Computed properties of WPt4Ni3 (I4/mmm)

This crystal was built from WPt4Cu3 (I4/mmm) by replacing Cu by Ni.

Method
Structure relaxed by r2SCAN in our DFT code. Also run on that structure: the hybrid HSE06 (our DFT code). Relaxed separately: PBEsol (our DFT code) and the machine-learned potential PET-OMat-S.

Computing times, on virtual CPUs of a shared AMD EPYC server
Method | k-points | One run
r2SCAN (our DFT code) | 10×10×10 | 1.9 min on 1 CPU
r2SCAN (VASP) | 10×10×10 | not given
PBEsol (our DFT code) | 10×10×10 | 91 s on 1 CPU
r2SCAN (our DFT code, second run) | 10×10×10 | 64 s on 1 CPU
HSE06 (our DFT code) | 8×8×8 | 72 s on 8 CPUs
HSE12s (our DFT code) | 8×8×8 | 87 s on 8 CPUs
PET-OMat-S | n/a | under 1 s on 1 CPU
One run is the wall time to compute the 8-atom cell from scratch, at fixed geometry with those k-points, plus any analysis of its bands, orbitals and charges, which differs between methods.

The properties listed below are for a state with no moment on Ni. HSE06 tends to make a metal's bands too wide and its moments too large, so a GGA is often nearer to measurement. The density of states is a broadened average over interpolated bands, and can be 20% or more from the value at the Fermi level itself. A review of the runs doubts the density of states, as the average over energy may be far from the value at the Fermi level itself, and can even change the other way.

Properties
Property | Method and value
Formation energy (eV/atom) | r2SCAN gives −0.157, PBEsol gives −0.186, PET-OMat-S gives −0.180
Volume per atom (Å³) | r2SCAN gives 13.57, PBEsol gives 13.39, PET-OMat-S gives 13.90
Bulk modulus (GPa) | PET-OMat-S gives 230
Density of states at E_F (states/eV per atom) | r2SCAN gives 1.08, HSE06 gives 0.59, PBEsol gives 1.13
Highest phonon at Γ (cm⁻¹) | PBEsol gives 236, PET-OMat-S gives 222

It has no band gap in r2SCAN, and the states at the Fermi level are mainly Ni d and Pt d. It has none in HSE06 or HSE12s either.

Stability
At 0 K, PBEsol finds no imaginary vibration at the zone centre.

Structure
data_WPt4Ni3
_symmetry_space_group_name_H-M 'I4/mmm'
_symmetry_Int_Tables_number 139
_cell_length_a 3.841
_cell_length_b 3.841
_cell_length_c 14.717
_cell_angle_alpha 90
_cell_angle_beta 90
_cell_angle_gamma 90
loop_
_atom_site_label
_atom_site_fract_x
_atom_site_fract_y
_atom_site_fract_z
Ni1 0 0 0.5
Ni2 0 0 0.253
W1 0 0 0
Pt1 0 0.5 0.1256